Relaxed structures: Mo2STe3

One point defect at a time was put into Mo2STe3: Te vacancy (site 2 of 3); Te interstitial. The perfect cell has 24 atoms. Its lattice was held, and the atoms relaxed.

A neutral Te interstitial in Mo2STe3 (P3m1), 24-atom cell, spin-polarized, relaxed in rev-vdW-DF2 (VASP):
25
Lattice="6.8768 0 0 -3.4384 5.9555 0 0 0 13.6096" pbc="T T T"
Te 5.154 1.909 1.082
Te 0.034 4.909 1.065
Te 3.396 4.909 1.065
Te 1.715 1.923 1.2
Mo -0.136 2.997 2.919
Mo 3.566 2.997 2.919
Mo -1.723 5.704 2.87
Mo 1.715 5.899 2.978
Te 1.715 1.842 4.345
Te 5.154 1.929 4.873
Te -0.019 4.907 4.851
Te 3.45 4.907 4.851
Te 1.715 2.718 6.814
Te -1.723 3.991 8.833
Te -0.06 1.006 8.919
Te 3.49 1.006 8.919
Te 1.715 4.138 9.169
Mo 1.715 0.017 10.742
Mo -0.055 2.993 10.792
Mo 3.486 2.993 10.792
Mo 5.154 0.112 10.935
S 0.057 1.043 12.226
S 3.373 1.043 12.226
S -1.723 4.012 12.192
S 1.715 3.964 12.216
